Computed properties of Co3Cu5 (Pmm2)

Co3Cu5 was derived from Co3Ni5 (Pmm2) by replacing Ni by Cu.

Method
Structure relaxed by r2SCAN in a DFT program. Relaxed separately: the hybrid HSE06 and PBEsol.

Computing times, on virtual CPUs of a shared Intel Xeon server
Method | k-points | One run
r2SCAN | 16×10×5 | 4.9 min on 4 CPUs
PBEsol | 16×10×5 | 3.4 min on 2 CPUs
r2SCAN (second run) | 16×10×5 | 3.4 min on 2 CPUs
HSE06 | 13×8×4 | 3.2 min on 16 CPUs
PBEsol+DMFT (w2dynamics) | 14×8×4 | not given
One run is the wall time to compute the 8-atom cell from scratch, at fixed geometry with those k-points, plus any analysis of its bands, orbitals and charges, which differs between methods. DMFT's k-points and times are for primitive cells, which can have fewer atoms, and one run covers its bands and all the iterations of its loop.

r2SCAN tends to overstate a metal's moments. HSE06 tends to make a metal's bands too wide and its moments too large, so a GGA is often nearer to measurement. The density of states is a broadened average over interpolated bands, and can be 20% or more from the value at the Fermi level itself. Bulk Co3Cu5 was computed with parallel spins. At its relaxed geometry under PBEsol, the lower of two antiparallel starts ends within 15 meV per magnetic atom, so the true order is left open.

Structure
data_Co3Cu5
_symmetry_space_group_name_H-M 'Pmm2'
_symmetry_Int_Tables_number 25
_cell_length_a 2.494
_cell_length_b 4.105
_cell_length_c 8.781
_cell_angle_alpha 90
_cell_angle_beta 90
_cell_angle_gamma 90
loop_
_atom_site_label
_atom_site_fract_x
_atom_site_fract_y
_atom_site_fract_z
Co1 0 0 0.0073
Co2 0 0.5 0.1632
Co3 0.5 0 0.2391
Cu1 0 0 0.4962
Cu2 0 0.5 0.6625
Cu3 0.5 0 0.7502
Cu4 0.5 0.5 0.4128
Cu5 0.5 0.5 0.9127

Properties
Property | r2SCAN | HSE06 | PBEsol
Formation energy (eV/atom) | 0.085 | 0.008 | 0.090
Spin moment per atom (μB) | 0.68 | 0.74 | 0.59
Volume per atom (Å³) | 11.24 | 12.11 | 10.98
Density of states at E_F (states/eV per atom) | 0.56 | 0.29 | 0.70

It has no band gap in r2SCAN. It has none in HSE06 either. Dynamical mean-field theory (PBEsol+DMFT in w2dynamics; U = 7.3 eV and J = 0.88 eV on Co d) describes the paramagnet at 600 K. Such results depend on U and J. The paramagnet is a Fermi liquid. It has a mass enhancement of 2.4 and unscreened d moments of up to 1.0 μB.

Stability
At 0 K, the machine-learned potential SevenNet-0 finds no imaginary vibration in a supercell of 64 atoms. In r2SCAN it is unstable against its elements.